Relaxed structures: Rh6NiCu

In Rh6NiCu, every Ni atom was replaced by Pd or Pt. Each began in the structure of Rh6NiCu, and the atoms and the lattice relaxed within its symmetry.

Rh6NiCu (C2/m), spin-polarized, relaxed in PBEsol:
{"group": "C2/m", "cell": {"a": 8.351, "b": 3.718, "c": 7.442, "beta": 116.45}, "sites": [["Cu", "2c", 0, 0, 0.5], ["Ni", "2a", 0, 0, 0], ["Rh", "4i", 0.0008, 0.5, 0.2459], ["Rh", "4i", 0.2494, 0, 0.8751], ["Rh", "4i", 0.2498, 0.5, 0.6253]]}

Rh6NiCu (C2/m), spin-polarized, relaxed in HSE06:
{"group": "C2/m", "cell": {"a": 8.413, "b": 3.742, "c": 7.491, "beta": 116.48}, "sites": [["Cu", "2c", 0, 0, 0.5], ["Ni", "2a", 0, 0, 0], ["Rh", "4i", 0.0013, 0.5, 0.2464], ["Rh", "4i", 0.2484, 0.5, 0.6237], ["Rh", "4i", 0.2484, 0, 0.8741]]}

Rh6PdCu (C2/m), relaxed in PBEsol:
{"group": "C2/m", "cell": {"a": 8.435, "b": 3.771, "c": 7.533, "beta": 116.49}, "sites": [["Cu", "2c", 0, 0, 0.5], ["Pd", "2a", 0, 0, 0], ["Rh", "4i", 0.0002, 0.5, 0.7479], ["Rh", "4i", 0.2468, 0, 0.8693], ["Rh", "4i", 0.2482, 0.5, 0.6204]]}

Rh6PdCu (C2/m), relaxed in HSE06:
{"group": "C2/m", "cell": {"a": 8.413, "b": 3.792, "c": 7.56, "beta": 116.56}, "sites": [["Cu", "2c", 0, 0, 0.5], ["Pd", "2a", 0, 0, 0], ["Rh", "4i", 0.0002, 0.5, 0.2551], ["Rh", "4i", 0.2478, 0, 0.8693], ["Rh", "4i", 0.2496, 0.5, 0.6213]]}

Rh6PtCu (C2/m), relaxed in PBEsol:
{"group": "C2/m", "cell": {"a": 8.44, "b": 3.781, "c": 7.553, "beta": 116.56}, "sites": [["Cu", "2c", 0, 0, 0.5], ["Pt", "2a", 0, 0, 0], ["Rh", "4i", 0.0005, 0.5, 0.2506], ["Rh", "4i", 0.2456, 0, 0.8683], ["Rh", "4i", 0.2478, 0.5, 0.6199]]}

Rh6PtCu (C2/m), relaxed in HSE06:
{"group": "C2/m", "cell": {"a": 8.432, "b": 3.794, "c": 7.563, "beta": 116.55}, "sites": [["Cu", "2c", 0, 0, 0.5], ["Pt", "2a", 0, 0, 0], ["Rh", "4i", 0.0015, 0.5, 0.2503], ["Rh", "4i", 0.2456, 0, 0.8679], ["Rh", "4i", 0.2482, 0.5, 0.6201]]}

Rh6PtCu (C2/m), held on the lattice of Rh6NiCu, relaxed in r2SCAN:
{"group": "C2/m", "cell": {"a": 8.4, "b": 3.739, "c": 7.487, "beta": 116.48}, "sites": [["Cu", "2c", 0, 0, 0.5], ["Pt", "2a", 0, 0, 0], ["Rh", "4i", 0.0004, 0.5, 0.2519], ["Rh", "4i", 0.2453, 0, 0.8678], ["Rh", "4i", 0.2475, 0.5, 0.6195]]}

Rh6PtCu (C2/m), held on the lattice of Rh6NiCu, relaxed in PBEsol:
{"group": "C2/m", "cell": {"a": 8.351, "b": 3.718, "c": 7.442, "beta": 116.45}, "sites": [["Cu", "2c", 0, 0, 0.5], ["Pt", "2a", 0, 0, 0], ["Rh", "4i", 0.0003, 0.5, 0.2516], ["Rh", "4i", 0.2457, 0, 0.8683], ["Rh", "4i", 0.2478, 0.5, 0.6198]]}

Rh6PtCu (C2/m), held on the lattice of Rh6NiCu, relaxed in HSE06:
{"group": "C2/m", "cell": {"a": 8.413, "b": 3.742, "c": 7.491, "beta": 116.48}, "sites": [["Cu", "2c", 0, 0, 0.5], ["Pt", "2a", 0, 0, 0], ["Rh", "4i", 0.0014, 0.5, 0.251], ["Rh", "4i", 0.2456, 0, 0.8681], ["Rh", "4i", 0.248, 0.5, 0.62]]}
